Cd4SnSTe4 (R-3m)

This crystal was derived from Pb4SnSTe4 (R-3m; itself made from PbTe by substitution) by replacing Pb by Cd.

r2SCAN: meta-GGA DFT (VASP), gave the structure
PBEsol: plane-wave DFT (VASP), relaxed for itself
PET-OMAD-S: machine-learned potential, relaxed for itself

Computing times, on virtual CPUs of a shared Intel Xeon server
Method | k-points | One run
r2SCAN (VASP) | 8×8×8 | 3.7 min on 8 CPUs
PBEsol (VASP) | 8×8×8 | 2.9 min on 6 CPUs
r2SCAN-L (VASP) | 8×8×8 | 2.8 min on 6 CPUs
HSE06 (VASP) | 8×8×8 | 3.8 h on 16 CPUs
PET-OMAD-S | n/a | under 1 s on 1 CPU
One run is the wall time to compute the 10-atom cell from scratch, at fixed geometry with those k-points, plus any analysis of its bands, orbitals and charges, which differs between methods. HSE06 (VASP) takes its exact exchange from every second k-point along each axis.

A machine-learned potential finds that this structure, once disturbed, distorts and gains at least 42 meV per atom. The formation energy's elemental references include the S8 molecule. The density of states is a broadened average over interpolated bands, and can be 20% or more from the value at the Fermi level itself.

The crystal is trigonal (R-3m). Its primitive cell in POSCAR format:
Cd4SnSTe4
1.0
2.1256 3.6817 0
-2.1256 3.6817 0
0 -2.4545 17.3719
S Sn Te Cd
1 1 4 4
Direct
0 0 0
0.5 0.5 0.5
0.6042 0.6042 0.8127
0.2031 0.2031 0.6092
0.7969 0.7969 0.3908
0.3958 0.3958 0.1873
0.3058 0.3058 0.9173
0.9053 0.9053 0.7159
0.0947 0.0947 0.2841
0.6942 0.6942 0.0827

Property | Method and value
Formation energy (eV/atom) | r2SCAN gives −0.409, PBEsol gives −0.306, PET-OMAD-S gives −0.300
Volume per atom (Å³) | r2SCAN gives 27.19, PBEsol gives 26.17, PET-OMAD-S gives 26.08
Bulk modulus (GPa) | PET-OMAD-S gives 55
Density of states at E_F (states/eV per atom) | r2SCAN gives 0.13, PBEsol gives 0.15

It has no band gap in r2SCAN, and the states at the Fermi level are mainly Te p and Cd s. It has none in HSE06 either.

At 0 K, PET-OMAD-S finds it unstable, with imaginary vibration at the zone centre (down to 33i cm⁻¹).